Relaxed structures: Cd3HgSTe3

The amount of P in Cd3HgSTe3 was varied, by putting it in place of one Te atom (next to 4 Cd) in cells of 32 and 16 atoms. In each cell the atoms and the lattice relaxed.

Cd3HgSTe3 (P3m1), relaxed in rSCAN (VASP):
{"group": "P3m1", "cell": {"a": 4.526, "c": 14.785}, "sites": [["Cd", "1a", 0, 0, 0.2318], ["Cd", "1a", 0, 0, 0.7562], ["Cd", "1c", "2/3", "1/3", 0.0181], ["Hg", "1c", "2/3", "1/3", 0.4933], ["S", "1a", 0, 0, 0.0594], ["Te", "1a", 0, 0, 0.5642], ["Te", "1c", "2/3", "1/3", 0.3015], ["Te", "1c", "2/3", "1/3", 0.8255]]}

P substituting for Te (next to 4 Cd) in Cd3HgSTe3 (P3m1), 8.33% P, relaxed in PBEsol (VASP):
{"group": "P3m1", "cell": {"a": 8.87, "c": 14.624}, "sites": [["Cd", "1a", 0, 0, 0.9987], ["Cd", "1c", "2/3", "1/3", 0.2304], ["Cd", "1c", "2/3", "1/3", 0.7615], ["Cd", "3d", 0.0012, 0.5006, 0.0148], ["Cd", "3d", 0.1499, 0.2998, 0.7646], ["Cd", "3d", 0.1667, 0.3334, 0.2279], ["Hg", "1a", 0, 0, 0.491], ["Hg", "3d", 0.002, 0.501, 0.4945], ["P", "1a", 0, 0, 0.8268], ["S", "1c", "2/3", "1/3", 0.0585], ["S", "3d", 0.1662, 0.3324, 0.0567], ["Te", "1a", 0, 0, 0.3017], ["Te", "1c", "2/3", "1/3", 0.5677], ["Te", "3d", 0.0011, 0.5005, 0.3037], ["Te", "3d", 0.0071, 0.5036, 0.8225], ["Te", "3d", 0.1655, 0.3311, 0.5699]]}

P substituting for Te (next to 4 Cd) in Cd3HgSTe3 (P3m1), 8.33% P, relaxed in LDA (CP2K):
{"group": "P3m1", "cell": {"a": 8.81, "c": 14.547}, "sites": [["Cd", "1a", 0, 0, 0.9991], ["Cd", "1c", "2/3", "1/3", 0.2306], ["Cd", "1c", "2/3", "1/3", 0.7616], ["Cd", "3d", 0.001, 0.5005, 0.0144], ["Cd", "3d", 0.15, 0.3, 0.7642], ["Cd", "3d", 0.1666, 0.3333, 0.2278], ["Hg", "1a", 0, 0, 0.4911], ["Hg", "3d", 0.0019, 0.5009, 0.4942], ["P", "1a", 0, 0, 0.827], ["S", "1c", "2/3", "1/3", 0.0587], ["S", "3d", 0.1662, 0.3323, 0.0567], ["Te", "1a", 0, 0, 0.3018], ["Te", "1c", "2/3", "1/3", 0.5681], ["Te", "3d", 0.0012, 0.5006, 0.3039], ["Te", "3d", 0.0072, 0.5036, 0.8226], ["Te", "3d", 0.1656, 0.3311, 0.5701]]}

P substituting for Te (next to 4 Cd) in Cd3HgSTe3 (P3m1), 16.7% P, relaxed in PBEsol (VASP):
16
Lattice="2.198 -3.807 0 -4.3959 0 0 0 0 -29.1604" pbc="T T T"
Te -2.198 -1.269 -26.651
Cd 0 -2.538 -25.554
Te 0 -2.538 -22.758
Hg -2.198 -1.269 -21.605
Te -2.198 -1.269 -18.85
Cd 0 -2.538 -17.702
S 0 -2.538 -15.228
Cd -2.198 -1.269 -14.419
P -2.198 -1.269 -11.887
Cd 0 -2.538 -11.499
Te 0 -2.538 -8.514
Hg -2.198 -1.269 -7.394
Te -2.198 -1.269 -4.589
Cd 0 -2.538 -3.488
S 0 -2.538 -0.96
Cd -2.198 -1.269 -0.314

P substituting for Te (next to 4 Cd) in Cd3HgSTe3 (P3m1), 16.7% P, relaxed in rSCAN (VASP):
16
Lattice="2.2164 -3.8389 0 -4.4327 0 0 0 0 -29.5586" pbc="T T T"
Te -2.216 -1.28 -27.011
Cd 0 -2.559 -25.904
Te 0 -2.559 -23.078
Hg -2.216 -1.28 -21.9
Te -2.216 -1.28 -19.124
Cd 0 -2.559 -17.958
S 0 -2.559 -15.472
Cd -2.216 -1.28 -14.642
P -2.216 -1.28 -12.099
Cd 0 -2.559 -11.662
Te 0 -2.559 -8.599
Hg -2.216 -1.28 -7.462
Te -2.216 -1.28 -4.618
Cd 0 -2.559 -3.508
S 0 -2.559 -0.96
Cd -2.216 -1.28 -0.302

P substituting for Te (next to 4 Cd) in Cd3HgSTe3 (P3m1), 16.7% P, relaxed in LDA (CP2K):
16
Lattice="2.1841 -3.783 0 -4.3682 0 0 0 0 -29.0012" pbc="T T T"
Te -2.184 -1.261 -26.503
Cd 0 -2.522 -25.413
Te 0 -2.522 -22.635
Hg -2.184 -1.261 -21.489
Te -2.184 -1.261 -18.747
Cd 0 -2.522 -17.609
S 0 -2.522 -15.146
Cd -2.184 -1.261 -14.35
P -2.184 -1.261 -11.829
Cd 0 -2.522 -11.42
Te 0 -2.522 -8.473
Hg -2.184 -1.261 -7.352
Te -2.184 -1.261 -4.566
Cd 0 -2.522 -3.469
S 0 -2.522 -0.954
Cd -2.184 -1.261 -0.305
